Relaxed structures: NaSrP

Films of NaSrP with (10-10) faces were cut to different thicknesses. Each has the bulk's composition, and bare surfaces. Indices refer to the conventional cell of the ordered crystal (P-62m). The in-plane lattice was held at the bulk's, and all atoms relaxed.

The (10-10) surface of NaSrP (P-62m), 6.7 Å film, relaxed in PBE (GPAW):
9
Lattice="4.4983 0 0 0 7.7013 0 0 0 18.5193" pbc="T T F"
Sr 2.249 1.822 6.546
P 0 0.144 7.158
Na 0 5.004 7.567
Na 0 2.121 9.26
P 2.249 3.867 9.26
Sr 2.249 7.027 9.26
Na 0 5.004 10.952
P 0 0.144 11.362
Sr 2.249 1.822 11.974

The (10-10) surface of NaSrP (P-62m), 13.3 Å film, relaxed in PBE (GPAW):
18
Lattice="4.4983 0 0 0 7.7013 0 0 0 25.1868" pbc="T T F"
Sr 2.249 1.824 6.582
P 0 0.134 7.225
Na 0 5.004 7.475
P 2.249 3.852 9.087
Na 0 2.061 9.291
Sr 2.249 7.019 9.282
Na 0 4.797 10.801
P 0 0 11.551
Sr 2.249 2.263 11.998
Sr 2.249 6.114 13.189
P 0 3.851 13.635
Na 0 0.946 14.386
Sr 2.249 3.169 15.905
Na 0 5.911 15.896
P 2.249 0.001 16.1
Na 0 1.154 17.712
P 0 3.984 17.962
Sr 2.249 5.675 18.605

The (10-10) surface of NaSrP (P-62m), 20.0 Å film, relaxed in PBE (GPAW):
27
Lattice="4.4983 0 0 0 7.7013 0 0 0 31.8544" pbc="T T F"
Sr 2.249 1.827 6.573
P 0 0.137 7.209
Na 0 5.004 7.483
P 2.249 3.851 9.105
Na 0 2.056 9.286
Sr 2.249 7.022 9.272
Na 0 4.793 10.809
P 0 0.001 11.52
Sr 2.249 2.249 12.013
Sr 2.249 6.117 13.175
P 0 3.848 13.687
Na 0 0.934 14.318
P 2.249 0.005 15.927
Sr 2.249 3.188 15.927
Na 0 5.843 15.927
Na 0 0.934 17.536
P 0 3.848 18.167
Sr 2.249 6.117 18.68
Sr 2.249 2.249 19.842
P 0 0.001 20.335
Na 0 4.793 21.045
Na 0 2.056 22.568
Sr 2.249 7.022 22.582
P 2.249 3.851 22.75
Na 0 5.004 24.371
P 0 0.137 24.645
Sr 2.249 1.827 25.281
